Monoclinic NaRuO3 from first principles

This crystal was modelled from LiRuO3 (C2/m) by replacing Li by Na.

Method
VASP relaxed the cell in r2SCAN, with PBE PAW potentials (O, Na_pv, Ru_pv), a 520 eV cutoff, Gaussian smearing of 0.1 eV. That geometry also served for the hybrid HSE06 (VASP) and RPA@r2SCAN (VASP).

Computing times, on virtual CPUs of a shared AMD EPYC server
Method | k-points | One run
r2SCAN (VASP) | 7×7×6 | not given
TPSS (VASP) | 7×7×6 | not given
HSE06 (VASP) | 6×6×6 | not given
RPA@r2SCAN (VASP) | n/a | not given
PBEsol+DMFT (w2dynamics) | 8×8×6 | 14 min on 8 CPUs
One run is the wall time to compute the 10-atom cell from scratch, at fixed geometry with those k-points, plus any analysis of its bands, orbitals and charges, which differs between methods. HSE06 (VASP) takes its exact exchange from every second k-point along each axis. The RPA's time for a cell covers about twenty starts of its program, on the primitive cell and several k-meshes, which count as one run. DMFT's k-points and times are for primitive cells, which can have fewer atoms, and one run covers its bands and all the iterations of its loop.

A machine-learned potential finds that this structure, once disturbed, distorts and gains at least 31 meV per atom. The RPA's numerical error is about 5 meV per atom in a crystal with a clear gap and 15 in one without, or at times three times that, so it doesn't resolve smaller differences. HSE06 tends to make a metal's bands too wide and its moments too large, so a GGA is often nearer to measurement. The density of states is a broadened average over interpolated bands, and can be 20% or more from the value at the Fermi level itself. The k-mesh alone can make changes of about 3% in the density of states, so its trend here is hardly resolved.

Structure
data_NaRuO3
_symmetry_space_group_name_H-M 'C2/m'
_symmetry_Int_Tables_number 12
_cell_length_a 5.101
_cell_length_b 8.598
_cell_length_c 5.519
_cell_angle_alpha 90
_cell_angle_beta 102.83
_cell_angle_gamma 90
loop_
_atom_site_label
_atom_site_fract_x
_atom_site_fract_y
_atom_site_fract_z
Na1 0 0.1602 0
O1 0.3119 0 0.2567
O2 0.2725 0.3127 0.313
Ru1 0 0.3523 0.5

Properties
Property | Method and value
Formation energy (eV/atom) | r2SCAN gives −1.332, RPA@r2SCAN gives −1.169
Volume per atom (Å³) | r2SCAN gives 11.80
Density of states within 0.4 eV of E_F (states/eV per atom) | r2SCAN gives 0.47, HSE06 gives 0.21

It has no band gap in r2SCAN, and the states at the Fermi level are mainly Ru d and O p. It has none in HSE06 either. The machine-learned potential MACE-MPA-0 disagrees on the volume per atom, giving 13.53 Å³. Dynamical mean-field theory (PBEsol+DMFT in w2dynamics; U = 4.8 eV and J = 0.62 eV on Ru d; a static U of 8 eV on O p) describes the paramagnet at 600 K. Such results depend on U and J, and some true Mott insulators stay metals. The paramagnet is a Fermi liquid. It has a mass enhancement of 1.4 and no large unscreened d moment.

Stability
At 0 K, the machine-learned potential MACE-MPA-0 finds no imaginary vibration in a supercell of 80 atoms.